Sn5Ge4Si (Imm2)

The starting structure is that of Ge (Fd-3m), with 1/2 of the Ge replaced by Sn and 1/10 of the Ge replaced by Si in one ordered arrangement.

We optimised the atoms and lattice with plane-wave r2SCAN, keeping the symmetry. For comparison we relaxed it with PBEsol and the machine-learned potential PET-MAD-S 1.6.

Computing times, on virtual CPUs of a shared AMD EPYC server
Method | k-points | One run
r2SCAN | 7×7×7 | 3.3 min on 1 CPU
PBEsol | 7×7×7 | 2.2 min on 1 CPU
r2SCAN (second run) | 7×7×7 | 78 s on 2 CPUs
HSE06 | 7×7×7 | 87 s on 16 CPUs
PET-MAD-S 1.6 | n/a | under 1 s on 1 CPU
One run is the wall time to compute the 10-atom cell from scratch, at fixed geometry with those k-points, plus any analysis of its bands, orbitals and charges, which differs between methods.

The hardness isn't simulated, but is estimated as 0.151 times the shear modulus, by Teter's empirical rule. In tests on known covalent crystals, that was typically within 20% of the measured hardness, and at times 50% off. It leaves out the hardening of real samples by alloying, dopants and other defects. The density of states is a broadened average over interpolated bands, and can be 20% or more from the value at the Fermi level itself.

The crystal is orthorhombic, Imm2 (No. 44), with a = 4.304 Å, b = 4.310 Å, c = 30.603 Å. Its sites are Si 2b (0, 1/2, 0.4527); Ge 2a (0, 0, 0.9945), 2a (0, 0, 0.4110), 2a (0, 0, 0.1960), 2a (0, 0, 0.5953); Sn 2b (1/2, 0, 0.3605), 2a (0, 0, 0.8035), 2b (0, 1/2, 0.2460), 2b (1/2, 0, 0.1455), 2b (0, 1/2, 0.0450).

Property | r2SCAN | PBEsol | PET-MAD-S 1.6
Formation energy (eV/atom) | 0.079 | 0.071 | 0.066
Volume per atom (Å³) | 28.38 | 28.17 | 28.54
Bulk modulus (GPa) | n/a | 53 | 51
Vickers hardness estimate (GPa) | n/a | 4.2 | 3.9
Density of states at E_F (states/eV per atom) | 0.05 | 0.09 | n/a
Shear modulus (GPa) | n/a | 28 | 26
Debye temperature from elasticity (K) | n/a | 249 | 241

It has no band gap in r2SCAN, and the states at the Fermi level are mainly Sn p and Ge p.

At 0 K, r2SCAN finds no imaginary vibration at the zone centre. In r2SCAN it is unstable against its elements.